Relaxed structures: ZrTi6Sn4

In ZrTi6Sn4, one Sn atom in 12 (12-fold site) was replaced by Al or Sb. All runs used one cell of 33 atoms, in which the atoms and the lattice relaxed.

ZrTi6Sn4 (C2/m), relaxed in r2SCAN:
{"group": "C2/m", "cell": {"a": 9.875, "b": 5.702, "c": 8.205, "beta": 113.63}, "sites": [["Sn", "4i", 0.1252, 0, 0.3757], ["Sn", "4i", 0.1678, 0.5, 0.0036], ["Ti", "4i", 0.1022, 0.5, 0.3189], ["Ti", "8j", 0.1418, 0.2561, 0.6812], ["Zr", "2a", 0, 0, 0]]}

ZrTi6Sn4 (C2/m), relaxed in PBEsol:
{"group": "C2/m", "cell": {"a": 9.765, "b": 5.637, "c": 8.153, "beta": 113.53}, "sites": [["Sn", "4i", 0.1253, 0, 0.3758], ["Sn", "4i", 0.1681, 0.5, 0.004], ["Ti", "4i", 0.1015, 0.5, 0.318], ["Ti", "8j", 0.1416, 0.2568, 0.6818], ["Zr", "2a", 0, 0, 0]]}

Al substituting for Sn (12-fold site) in ZrTi6Sn4 (C2/m), 1 in 12, relaxed in r2SCAN:
33
Lattice="0 3.2876 -7.5082 0 -9.8541 0.0038 -8.5287 4.927 -0.0019" pbc="T T T"
Sn -2.902 -4.893 -7.479
Sn -5.686 -0.055 -7.482
Zr -5.686 3.308 -7.504
Sn -8.469 4.961 -7.483
Ti -4.316 -4.073 -5.127
Ti -1.393 -4.091 -5.122
Ti -5.686 -1.686 -5.138
Ti -0.003 -1.682 -5.116
Ti -7.142 0.85 -5.112
Ti -4.229 0.85 -5.112
Ti -1.45 0.836 -5.124
Ti -2.84 3.245 -5.118
Ti -7.055 5.781 -5.131
Sn -8.528 -1.641 -4.689
Sn -2.844 -1.641 -4.689
Sn -5.686 3.291 -4.684
Sn -2.847 -4.925 -2.821
Sn -5.686 -0.004 -2.819
Sn -8.525 4.929 -2.825
Ti -1.459 -7.411 -2.392
Ti -5.686 -4.917 -2.359
Ti -0.004 -4.888 -2.391
Ti -7.073 -2.482 -2.397
Ti -4.299 -2.482 -2.397
Ti -1.384 -2.484 -2.394
Ti -2.839 0.039 -2.393
Ti -7.116 2.457 -2.363
Ti -4.256 2.457 -2.363
Sn 0 -6.571 -0.028
Zr -2.86 -4.938 -0.001
Sn -2.843 -1.644 -0.03
Al -5.686 3.285 -0.015
Zr -8.512 4.916 -0.005

Al substituting for Sn (12-fold site) in ZrTi6Sn4 (C2/m), 1 in 12, relaxed in PBEsol:
33
Lattice="0.0001 3.2499 -7.4706 0.0001 -9.74 0.0042 -8.4289 4.8701 -0.002" pbc="T T T"
Zr -5.619 3.257 -7.469
Sn -2.865 -4.837 -7.438
Sn -5.619 -0.051 -7.44
Sn -8.373 4.903 -7.442
Ti -4.269 -4.024 -5.103
Ti -1.373 -4.039 -5.1
Ti -5.619 -1.672 -5.114
Ti -0.002 -1.666 -5.097
Ti -7.062 0.843 -5.094
Ti -4.176 0.843 -5.094
Ti -1.437 0.831 -5.102
Ti -2.808 3.204 -5.099
Ti -6.969 5.716 -5.107
Sn -8.427 -1.621 -4.664
Sn -2.811 -1.621 -4.664
Sn -5.619 3.254 -4.664
Sn -2.813 -4.869 -2.806
Sn -5.619 -0.004 -2.807
Sn -8.425 4.871 -2.81
Ti -1.447 -7.328 -2.375
Ti -0.002 -4.825 -2.373
Ti -6.985 -2.458 -2.377
Ti -4.253 -2.458 -2.377
Ti -1.363 -2.458 -2.377
Ti -2.808 0.045 -2.375
Ti -5.619 -4.859 -2.342
Ti -7.034 2.426 -2.35
Ti -4.204 2.426 -2.35
Sn -0.001 -6.495 -0.031
Zr -2.815 -4.874 0
Sn -2.809 -1.625 -0.033
Al -5.619 3.246 -0.017
Zr -8.423 4.866 -0.004

Al substituting for Sn (12-fold site) in ZrTi6Sn4 (C2/m), 1 in 12, relaxed in HSE06:
33
Lattice="0 3.294 -7.4729 0 -9.8443 0.0164 -8.5003 4.9222 -0.0082" pbc="T T T"
Zr -5.667 3.301 -7.466
Sn -8.442 4.964 -7.451
Sn -2.891 -4.88 -7.435
Sn -5.667 -0.035 -7.444
Ti -4.297 -4.056 -5.072
Ti -1.393 -4.081 -5.069
Ti -5.667 -1.663 -5.095
Ti -0.009 -1.665 -5.07
Ti -1.44 0.841 -5.077
Ti -7.117 0.859 -5.06
Ti -4.216 0.859 -5.06
Ti -2.825 3.257 -5.078
Ti -7.036 5.789 -5.088
Sn -8.498 -1.631 -4.677
Sn -2.836 -1.631 -4.677
Sn -5.667 3.301 -4.673
Sn -2.842 -4.921 -2.788
Sn -5.667 0 -2.79
Sn -8.492 4.923 -2.805
Ti -1.449 -7.406 -2.395
Ti -5.667 -4.914 -2.351
Ti -0.007 -4.894 -2.389
Ti -7.054 -2.474 -2.408
Ti -4.28 -2.474 -2.408
Ti -1.385 -2.484 -2.403
Ti -2.826 0.028 -2.397
Ti -7.092 2.452 -2.372
Ti -4.242 2.452 -2.372
Sn 0.001 -6.568 -0.018
Zr -2.84 -4.928 0.004
Sn -2.834 -1.646 -0.026
Al -5.667 3.281 -0.019
Zr -8.494 4.916 -0.012

Sb substituting for Sn (12-fold site) in ZrTi6Sn4 (C2/m), 1 in 12, relaxed in r2SCAN:
33
Lattice="0 3.2879 -7.5124 0 -9.871 -0.0032 -8.5523 4.9355 0.0016" pbc="T T T"
Sn -2.818 -4.959 -7.487
Sn -5.702 0.038 -7.487
Sn -0.033 -0.023 -7.486
Zr -5.702 3.32 -7.506
Ti -4.314 -4.095 -5.138
Ti -1.394 -4.094 -5.123
Ti -5.702 -1.686 -5.136
Ti -7.164 0.839 -5.118
Ti -4.239 0.839 -5.118
Ti -1.457 0.842 -5.121
Ti -8.548 3.244 -5.117
Ti -2.855 3.244 -5.117
Ti -7.089 5.776 -5.135
Sn -0.002 -6.582 -4.691
Sn -2.849 -1.647 -4.69
Sn -5.702 3.286 -4.671
Sn -2.854 -4.934 -2.834
Sn -5.702 -0.004 -2.827
Sn -8.549 4.937 -2.831
Ti -1.466 -7.421 -2.396
Ti -5.702 -4.892 -2.38
Ti 0 -4.892 -2.397
Ti -7.092 -2.491 -2.399
Ti -4.311 -2.491 -2.399
Ti -1.385 -2.486 -2.394
Ti -2.85 0.043 -2.395
Ti -7.162 2.446 -2.371
Ti -4.241 2.446 -2.371
Zr -2.877 -4.951 -0.006
Sn -8.551 -1.646 -0.028
Sn -2.852 -1.646 -0.028
Sb -5.702 3.293 -0.023
Zr -8.526 4.92 -0.003

Sb substituting for Sn (12-fold site) in ZrTi6Sn4 (C2/m), 1 in 12, relaxed in PBEsol:
33
Lattice="0 3.2528 -7.4682 0 -9.7625 -0.0018 -8.4566 4.8813 0.0009" pbc="T T T"
Zr -5.638 3.284 -7.461
Sn -2.789 -4.902 -7.438
Sn -5.638 0.036 -7.439
Sn -0.029 -0.02 -7.437
Ti -4.27 -4.046 -5.11
Ti -1.374 -4.045 -5.097
Ti -5.638 -1.67 -5.111
Ti -7.089 0.834 -5.091
Ti -4.187 0.834 -5.091
Ti -1.445 0.836 -5.096
Ti -8.452 3.205 -5.092
Ti -2.823 3.205 -5.092
Ti -7.006 5.716 -5.109
Sn -0.002 -6.509 -4.662
Sn -2.817 -1.628 -4.661
Sn -5.638 3.251 -4.644
Sn -2.822 -4.879 -2.818
Sn -5.638 -0.003 -2.81
Sn -8.454 4.883 -2.816
Ti -1.453 -7.342 -2.376
Ti -5.638 -4.834 -2.36
Ti 0 -4.834 -2.376
Ti -7.008 -2.466 -2.381
Ti -4.267 -2.466 -2.381
Ti -1.366 -2.461 -2.375
Ti -2.819 0.047 -2.375
Ti -7.087 2.416 -2.353
Ti -4.189 2.416 -2.353
Zr -2.845 -4.897 -0.005
Sn -8.455 -1.628 -0.032
Sn -2.82 -1.628 -0.032
Sb -5.638 3.257 -0.027
Zr -8.431 4.866 -0.003

Sb substituting for Sn (12-fold site) in ZrTi6Sn4 (C2/m), 1 in 12, relaxed in HSE06:
33
Lattice="0 3.2726 -7.4773 0 -9.8363 -0.0081 -8.5295 4.9182 0.004" pbc="T T T"
Sn -2.812 -4.945 -7.457
Sn -5.686 0.033 -7.455
Sn -0.032 -0.027 -7.453
Zr -5.686 3.311 -7.47
Ti -4.303 -4.085 -5.105
Ti -1.394 -4.086 -5.088
Ti -5.686 -1.683 -5.099
Ti -7.143 0.832 -5.08
Ti -4.23 0.832 -5.08
Ti -1.449 0.832 -5.084
Ti -8.525 3.23 -5.076
Ti -2.847 3.23 -5.076
Ti -7.07 5.752 -5.097
Sn -0.002 -6.563 -4.683
Sn -2.841 -1.644 -4.679
Sn -5.686 3.271 -4.659
Sn -2.847 -4.916 -2.815
Sn -5.686 -0.005 -2.804
Sn -8.526 4.92 -2.806
Ti -1.461 -7.394 -2.402
Ti -5.686 -4.878 -2.388
Ti 0 -4.876 -2.404
Ti -7.076 -2.48 -2.403
Ti -4.297 -2.48 -2.403
Ti -1.382 -2.475 -2.398
Ti -2.843 0.042 -2.4
Ti -7.139 2.44 -2.373
Ti -4.233 2.44 -2.373
Zr -2.875 -4.937 -0.008
Sn -8.528 -1.64 -0.028
Sn -2.844 -1.64 -0.028
Sb -5.686 3.283 -0.019
Zr -8.498 4.899 0
